Relaxed structures: Cs2O

Biaxial strain was applied to Cs2O in the (0001) plane. Positive strain is tensile. The atoms and the rest of the lattice relaxed, so that the only stress is the imposed one.

Cs2O (R-3m), relaxed in r2SCAN (our DFT code):
{"group": "R-3m", "cell": {"a": 4.188, "c": 20.286}, "sites": [["Cs", "6c", 0, 0, 0.2589], ["O", "3a", 0, 0, 0]]}

Cs2O (R-3m), relaxed in PBEsol+D3(BJ) (VASP):
{"group": "R-3m", "cell": {"a": 4.044, "c": 19.061}, "sites": [["Cs", "6c", 0, 0, 0.2537], ["O", "3a", 0, 0, 0]]}

Cs2O (R-3m), relaxed in r2SCAN+D3(BJ) (our DFT code):
{"group": "R-3m", "cell": {"a": 4.161, "c": 19.632}, "sites": [["Cs", "6c", 0, 0, 0.2564], ["O", "3a", 0, 0, 0]]}

Cs2O (R-3m), relaxed in LDA (CP2K):
{"group": "R-3m", "cell": {"a": 4.006, "c": 19.833}, "sites": [["Cs", "6c", 0, 0, 0.2562], ["O", "3a", 0, 0, 0]]}

Cs2O (R-3m), -1.2% biaxial strain in the (0001) plane, relaxed in r2SCAN (our DFT code):
{"group": "R-3m", "cell": {"a": 4.138, "c": 20.572}, "sites": [["Cs", "6c", 0, 0, 0.2589], ["O", "3a", 0, 0, 0]]}

Cs2O (R-3m), -1.2% biaxial strain in the (0001) plane, relaxed in PBEsol (our DFT code):
{"group": "R-3m", "cell": {"a": 4.061, "c": 20.99}, "sites": [["Cs", "6c", 0, 0, 0.2605], ["O", "3a", 0, 0, 0]]}

Cs2O (R-3m), -1.2% biaxial strain in the (0001) plane, relaxed in PBEsol+D3(BJ) (VASP):
{"group": "R-3m", "cell": {"a": 3.995, "c": 19.297}, "sites": [["Cs", "6c", 0, 0, 0.2536], ["O", "3a", 0, 0, 0]]}

Cs2O (R-3m), -1.2% biaxial strain in the (0001) plane, relaxed in r2SCAN+D3(BJ) (our DFT code):
{"group": "R-3m", "cell": {"a": 4.111, "c": 19.906}, "sites": [["Cs", "6c", 0, 0, 0.2564], ["O", "3a", 0, 0, 0]]}

Cs2O (R-3m), -1.2% biaxial strain in the (0001) plane, relaxed in LDA (CP2K):
{"group": "R-3m", "cell": {"a": 3.958, "c": 20.039}, "sites": [["Cs", "6c", 0, 0, 0.256], ["O", "3a", 0, 0, 0]]}

Cs2O (R-3m), +1.2% biaxial strain in the (0001) plane, relaxed in r2SCAN (our DFT code):
{"group": "R-3m", "cell": {"a": 4.238, "c": 19.973}, "sites": [["Cs", "6c", 0, 0, 0.2588], ["O", "3a", 0, 0, 0]]}

Cs2O (R-3m), +1.2% biaxial strain in the (0001) plane, relaxed in PBEsol (our DFT code):
{"group": "R-3m", "cell": {"a": 4.159, "c": 20.647}, "sites": [["Cs", "6c", 0, 0, 0.2613], ["O", "3a", 0, 0, 0]]}

Cs2O (R-3m), +1.2% biaxial strain in the (0001) plane, relaxed in PBEsol+D3(BJ) (VASP):
{"group": "R-3m", "cell": {"a": 4.092, "c": 18.802}, "sites": [["Cs", "6c", 0, 0, 0.2538], ["O", "3a", 0, 0, 0]]}

Cs2O (R-3m), +1.2% biaxial strain in the (0001) plane, relaxed in r2SCAN+D3(BJ) (our DFT code):
{"group": "R-3m", "cell": {"a": 4.211, "c": 19.353}, "sites": [["Cs", "6c", 0, 0, 0.2564], ["O", "3a", 0, 0, 0]]}

Cs2O (R-3m), +1.2% biaxial strain in the (0001) plane, relaxed in LDA (CP2K):
{"group": "R-3m", "cell": {"a": 4.054, "c": 19.626}, "sites": [["Cs", "6c", 0, 0, 0.2563], ["O", "3a", 0, 0, 0]]}

Cs2O (R-3m), +2.4% biaxial strain in the (0001) plane, relaxed in r2SCAN (our DFT code) (doubtful: two programs disagree under PBEsol):
{"group": "R-3m", "cell": {"a": 4.289, "c": 19.643}, "sites": [["Cs", "6c", 0, 0, 0.2587], ["O", "3a", 0, 0, 0]]}

Cs2O (R-3m), +2.4% biaxial strain in the (0001) plane, relaxed in PBEsol (our DFT code) (doubtful: two programs disagree under PBEsol):
{"group": "R-3m", "cell": {"a": 4.208, "c": 20.419}, "sites": [["Cs", "6c", 0, 0, 0.2615], ["O", "3a", 0, 0, 0]]}

Cs2O (R-3m), +2.4% biaxial strain in the (0001) plane, relaxed in PBEsol+D3(BJ) (VASP):
{"group": "R-3m", "cell": {"a": 4.141, "c": 18.535}, "sites": [["Cs", "6c", 0, 0, 0.2538], ["O", "3a", 0, 0, 0]]}

Cs2O (R-3m), +2.4% biaxial strain in the (0001) plane, relaxed in r2SCAN+D3(BJ) (our DFT code):
{"group": "R-3m", "cell": {"a": 4.261, "c": 19.043}, "sites": [["Cs", "6c", 0, 0, 0.2564], ["O", "3a", 0, 0, 0]]}

Cs2O (R-3m), +2.4% biaxial strain in the (0001) plane, relaxed in LDA (CP2K):
{"group": "R-3m", "cell": {"a": 4.102, "c": 19.408}, "sites": [["Cs", "6c", 0, 0, 0.2565], ["O", "3a", 0, 0, 0]]}

Cs2O (R-3m), +2.4% biaxial strain in the (0001) plane, other dimensions held, relaxed in r2SCAN (our DFT code):
{"group": "R-3m", "cell": {"a": 4.289, "c": 20.273}, "sites": [["Cs", "6c", 0, 0, 0.2607], ["O", "3a", 0, 0, 0]]}

Cs2O (R-3m), +2.4% biaxial strain in the (0001) plane, other dimensions held, relaxed in PBEsol (our DFT code):
{"group": "R-3m", "cell": {"a": 4.208, "c": 20.804}, "sites": [["Cs", "6c", 0, 0, 0.2627], ["O", "3a", 0, 0, 0]]}

Cs2O (R-3m), +2.4% biaxial strain in the (0001) plane, other dimensions held, relaxed in PBEsol+D3(BJ) (VASP):
{"group": "R-3m", "cell": {"a": 4.141, "c": 19.064}, "sites": [["Cs", "6c", 0, 0, 0.2554], ["O", "3a", 0, 0, 0]]}

Cs2O (R-3m), +2.4% biaxial strain in the (0001) plane, other dimensions held, relaxed in r2SCAN+D3(BJ) (our DFT code):
{"group": "R-3m", "cell": {"a": 4.261, "c": 19.641}, "sites": [["Cs", "6c", 0, 0, 0.2582], ["O", "3a", 0, 0, 0]]}

Cs2O (R-3m), +2.4% biaxial strain in the (0001) plane, other dimensions held, relaxed in LDA (CP2K):
{"group": "R-3m", "cell": {"a": 4.102, "c": 19.827}, "sites": [["Cs", "6c", 0, 0, 0.2579], ["O", "3a", 0, 0, 0]]}
